Computed properties of Zn3InGaS6 (R3m)

This crystal was derived from Zn3InGaO6 (R3m) by replacing O by S.

Structure relaxed by r2SCAN in our DFT code. Also run on that structure: the hybrid HSE06 (our DFT code). Relaxed separately: PBEsol (our DFT code).

Computing times, on virtual CPUs of a shared AMD EPYC server
Method | k-points | One run
r2SCAN (our DFT code) | 7×7×7 | 1.8 min on 1 CPU
r2SCAN (VASP) | 7×7×7 | not given
PBEsol (our DFT code) | 7×7×7 | 61 s on 1 CPU
r2SCAN+D3(BJ) (our DFT code) | 7×7×7 | 62 s on 1 CPU
HSE06 (our DFT code) | 4×4×4 | 1.8 min on 2 CPUs
One run is the wall time to compute the 11-atom cell from scratch, at fixed geometry with those k-points, plus any analysis of its bands, orbitals and charges, which differs between methods. Semilocal runs correct the energies, forces and stresses of HSE06 (our DFT code) for a coarse k-mesh, and a single run's time leaves them out.

A machine-learned potential finds that this structure, once disturbed, distorts and gains at least 16 meV per atom. The formation energy's elemental references include the S8 molecule. The HSE06 k-mesh is coarse, which can put its gap about 0.1 eV off.

The crystal is trigonal (R3m). Its primitive cell in POSCAR format:
Zn3InGaS6
1.0
-1.9107 3.3095 0
1.9107 3.3095 0
-1.9107 -1.1032 -17.8752
S Zn Ga In
6 3 1 1
Direct
0.9323 0.1354 0.2031
0.8245 0.351 0.5266
0.6561 0.6877 0.0316
0.5498 0.9004 0.3506
0.4335 0.1331 0.6996
0.0475 0.905 0.8575
0.0054 0.9892 0.9837
0.8698 0.2603 0.3905
0.4789 0.0421 0.5632
0.6125 0.775 0.1625
0.7417 0.5165 0.7748

Property | Method and value
Band gap (eV) | r2SCAN gives 0.06, HSE06 gives 0.56, PBEsol gives 0.11
Formation energy (eV/atom) | r2SCAN gives −0.845, PBEsol gives −0.689
Volume per atom (Å³) | r2SCAN gives 20.55, PBEsol gives 20.14
Bulk modulus (GPa) | PBEsol gives 70
Harmonic-mean electron mass (m_e) | HSE06 gives 0.245
Harmonic-mean hole mass (m_e) | HSE06 gives 0.48

The r2SCAN gap is so narrow that the bands may be crossed or inverted. GAM in the program VASP disagrees on the volume per atom, giving 22.06 Å³.

At 0 K, PBEsol finds no imaginary vibration at the zone centre.